Relaxed structures: InSbSe3

In InSbSe3, every Se atom was replaced by S or Te. Each began in the structure of InSbSe3, and the atoms and the lattice relaxed within its symmetry.

InSbS3 (R3m), held on the lattice of InSbSe3, relaxed in PBE+D3(BJ) (VASP):
{"group": "R3m", "cell": {"a": 4.012, "c": 27.655}, "sites": [["In", "3a", 0, 0, 0.3973], ["S", "3a", 0, 0, 0.0021], ["S", "3a", 0, 0, 0.223], ["S", "3a", 0, 0, 0.7721], ["Sb", "3a", 0, 0, 0.6054]]}
